Crystal record: C16H16N2Se4 (P-1)

This crystal was built from C16H16N2O4 (P-1) by replacing O by Se.

Structure relaxed by r2SCAN+D3(BJ) in a DFT program. Also run on that structure: the hybrid HSE06+D3(BJ).

Computing times, on virtual CPUs of a shared AMD EPYC server
Method | k-points | One run
r2SCAN+D3(BJ) | 4×3×3 | 2.1 min on 1 CPU
r2SCAN | 4×3×3 | 58 s on 1 CPU
HISS | 3×2×2 | 98 s on 2 CPUs
HSE06+D3(BJ) | 3×2×2 | 83 s on 2 CPUs
One run is the wall time to compute the 38-atom cell from scratch, at fixed geometry with those k-points, plus any analysis of its bands, orbitals and charges, which differs between methods. Semilocal runs correct the energies, forces and stresses of HISS and HSE06+D3(BJ) for a coarse k-mesh, and a single run's time leaves them out.

An atom moved by 1.1 Å as the cell relaxed, so its bonds may not be those that it was built with. The cell's proportions changed by 58% as it relaxed. The formation energy's elemental references include diamond-cubic C. The HSE06+D3(BJ) k-mesh is coarse, which can put its gap about 0.05 eV off.

Band gap (eV): r2SCAN+D3(BJ) gives 1.26, HSE06+D3(BJ) gives 1.94
Formation energy (eV/atom): r2SCAN+D3(BJ) gives 0.031
Volume per atom (Å³): r2SCAN+D3(BJ) gives 11.14
Harmonic-mean electron mass (m_e): HSE06+D3(BJ) gives 1.922

In r2SCAN+D3(BJ) the gap is indirect; the valence edge is mainly Se p; the conduction edge is mainly C p and Se p.

In r2SCAN+D3(BJ) it is unstable against its elements.

The crystal is triclinic, P-1 (No. 2), with a = 6.188 Å, b = 7.719 Å, c = 9.298 Å, α = 104.1°, β = 90.9°, γ = 100.1°. Its sites are H 2i (0.250, 0.254, 0.143), 2i (0.360, 0.054, 0.123), 2i (0.020, 0.132, 0.901), 2i (0.864, 0.063, 0.132), 2i (0.231, 0.168, 0.656), 2i (0.671, 0.361, 0.017), 2i (0.023, 0.550, 0.141), 2i (0.106, 0.601, 0.412); C 2i (0.500, 0.253, 0.439), 2i (0.219, 0.117, 0.159), 2i (0.003, 0.005, 0.083), 2i (0.555, 0.281, 0.598), 2i (0.399, 0.232, 0.696), 2i (0.356, 0.661, 0.103), 2i (0.187, 0.611, 0.190), 2i (0.232, 0.640, 0.341); N 2i (0.560, 0.739, 0.158); Se 2i (0.697, 0.328, 0.316), 2i (0.209, 0.140, 0.373).